Relaxed structures: TiSnTe4

In TiSnTe4, every Ti atom was replaced by Zr or Hf. Each began in the structure of TiSnTe4, and the atoms and the lattice relaxed within its symmetry.

TiSnTe4 (I-4), relaxed in PBEsol (our DFT code):
{"group": "I-4", "cell": {"a": 5.976, "c": 11.36}, "sites": [["Sn", "2c", 0, 0.5, 0.25], ["Te", "8g", 0.2082, 0.2601, 0.6146], ["Ti", "2a", 0, 0, 0]]}

TiSnTe4 (I-4), relaxed in LDA (SIESTA):
{"group": "I-4", "cell": {"a": 5.919, "c": 11.285}, "sites": [["Sn", "2c", 0, 0.5, 0.25], ["Te", "8g", 0.2013, 0.2628, 0.6146], ["Ti", "2a", 0, 0, 0]]}

ZrSnTe4 (I-4), relaxed in PBEsol (our DFT code):
{"group": "I-4", "cell": {"a": 6.1, "c": 11.617}, "sites": [["Sn", "2c", 0, 0.5, 0.25], ["Te", "8g", 0.2052, 0.2445, 0.6179], ["Zr", "2a", 0, 0, 0]]}

ZrSnTe4 (I-4), relaxed in LDA (SIESTA):
{"group": "I-4", "cell": {"a": 6.006, "c": 11.571}, "sites": [["Sn", "2c", 0, 0.5, 0.25], ["Te", "8g", 0.1956, 0.2494, 0.6185], ["Zr", "2a", 0, 0, 0]]}

HfSnTe4 (I-4), relaxed in r2SCAN (our DFT code):
{"group": "I-4", "cell": {"a": 6.412, "c": 11.714}, "sites": [["Hf", "2a", 0, 0, 0], ["Sn", "2c", 0, 0.5, 0.25], ["Te", "8g", 0.2341, 0.2466, 0.6194]]}

HfSnTe4 (I-4), relaxed in LDA (SIESTA):
{"group": "I-4", "cell": {"a": 5.984, "c": 11.57}, "sites": [["Hf", "2a", 0, 0, 0], ["Sn", "2c", 0, 0.5, 0.25], ["Te", "8g", 0.1981, 0.2533, 0.6181]]}

ZrSnTe4 (I-4), held on the lattice of TiSnTe4, relaxed in r2SCAN (our DFT code):
{"group": "I-4", "cell": {"a": 6.27, "c": 11.513}, "sites": [["Sn", "2c", 0, 0.5, 0.25], ["Te", "8g", 0.2185, 0.2436, 0.6196], ["Zr", "2a", 0, 0, 0]]}

ZrSnTe4 (I-4), held on the lattice of TiSnTe4, relaxed in PBEsol (our DFT code):
{"group": "I-4", "cell": {"a": 5.976, "c": 11.359}, "sites": [["Sn", "2c", 0, 0.5, 0.25], ["Te", "8g", 0.1918, 0.2476, 0.6187], ["Zr", "2a", 0, 0, 0]]}

ZrSnTe4 (I-4), held on the lattice of TiSnTe4, relaxed in LDA (SIESTA):
{"group": "I-4", "cell": {"a": 5.919, "c": 11.287}, "sites": [["Sn", "2c", 0, 0.5, 0.25], ["Te", "8g", 0.1852, 0.2512, 0.6187], ["Zr", "2a", 0, 0, 0]]}
